Crystal record: Hf2W3N5 (P-6m2)

This crystal was derived from V2W3N5 (P-6m2; itself made from WN by substitution) by replacing V by Hf.

Structure relaxed by PBE in the program VASP. Relaxed separately: the machine-learned potential PET-OMat-S and rSCAN (VASP).

Computing times, on virtual CPUs of a shared server
Method | k-points | One run
PBE (VASP) | 13×13×2 | 4.6 min on 1 CPU
rSCAN (VASP) | 13×13×2 | 5.6 min on 4 CPUs
PET-OMat-S | n/a | under 1 s on 1 CPU
One run is the wall time to compute the 10-atom cell from scratch, at fixed geometry with those k-points, plus any analysis of its bands, orbitals and charges, which differs between methods.

The density of states is a broadened average over interpolated bands, and can be 20% or more from the value at the Fermi level itself.

Formation energy (eV/atom): PBE gives −0.635, PET-OMat-S gives −0.734, rSCAN gives −0.817
Volume per atom (Å³): PBE gives 10.97, PET-OMat-S gives 10.94, rSCAN gives 10.72
Bulk modulus (GPa): PET-OMat-S gives 306
Density of states at E_F (states/eV per atom): PBE gives 0.43, rSCAN gives 0.40

It has no band gap in PBE, and the states at the Fermi level are mainly W d and Hf d.

At 0 K, PET-OMat-S finds no imaginary vibration in a supercell of 40 atoms.

data_Hf2W3N5
_symmetry_space_group_name_H-M 'P-6m2'
_symmetry_Int_Tables_number 187
_cell_length_a 2.959
_cell_length_b 2.959
_cell_length_c 14.463
_cell_angle_alpha 90
_cell_angle_beta 90
_cell_angle_gamma 120
loop_
_atom_site_label
_atom_site_fract_x
_atom_site_fract_y
_atom_site_fract_z
N1 0.6667 0.3333 0
N2 0.6667 0.3333 0.2124
N3 0.6667 0.3333 0.403
Hf1 0 0 0.1019
W1 0 0 0.305
W2 0 0 0.5